Computed properties of Ti4N4Cl3Br (Fmm2)

The starting structure is that of TiNCl (Pmmn), with 1/4 of the Cl replaced by Br in one ordered arrangement.

Method
We optimised the atoms and lattice with plane-wave r2SCAN+D3(BJ) in our DFT code, keeping the symmetry. We then ran the hybrid PBE0 (our DFT code) on the result. For comparison we relaxed it with PBE+D3(BJ) (our DFT code).

Computing times, on virtual CPUs of a shared Intel Xeon (Granite Rapids) server
Method | k-points | One run
r2SCAN+D3(BJ) (our DFT code) | 6×6×6 | 2.3 min on 2 CPUs
r2SCAN+D3(BJ) (VASP) | 6×6×6 | not given
PBE+D3(BJ) (our DFT code) | 6×6×6 | 2.3 min on 1 CPU
r2SCAN+D3(BJ)-ATM (our DFT code) | 6×6×6 | 77 s on 1 CPU
PBE0 (our DFT code) | 3×3×3 | 6.9 min on 1 CPU
One run is the wall time to compute the 12-atom cell from scratch, at fixed geometry with those k-points, plus any analysis of its bands, orbitals and charges, which differs between methods.

The formation energy's elemental references include the Br2 molecule.

Structure
The crystal is orthorhombic (Fmm2). Its primitive cell in fractional coordinates:
a, b, c = 8.873, 8.609, 5.105 Å; α, β, γ = 75.88°, 70.21°, 33.92°
N 0.0221 0.0221 0.4779
N 0.977 0.977 0.023
N 0.5221 0.5221 0.9779
N 0.4756 0.4756 0.5244
Cl 0.662 0.662 0.338
Cl 0.3361 0.3361 0.1639
Cl 0.8361 0.8361 0.6639
Ti 0.7013 0.2004 0.7996
Ti 0.2989 0.796 0.7011
Ti 0.2004 0.7013 0.2987
Ti 0.796 0.2989 0.204
Br 0.1722 0.1722 0.8278

Stability
At 0 K, PBE+D3(BJ) finds no imaginary vibration at the zone centre.

Properties
Property | Method and value
Band gap (eV) | r2SCAN+D3(BJ) gives 0.89, PBE0 gives 2.33, PBE+D3(BJ) gives 0.60
Formation energy (eV/atom) | r2SCAN+D3(BJ) gives −1.818, PBE+D3(BJ) gives −1.591
Volume per atom (Å³) | r2SCAN+D3(BJ) gives 17.02, PBE+D3(BJ) gives 16.99
Bulk modulus (GPa) | PBE+D3(BJ) gives 46

In r2SCAN+D3(BJ) the gap is direct; the valence edge is mainly N p; the conduction edge is mainly Ti d. Local-orbital vdW-DF2 in the program SIESTA disagrees on the volume per atom, giving 18.41 Å³.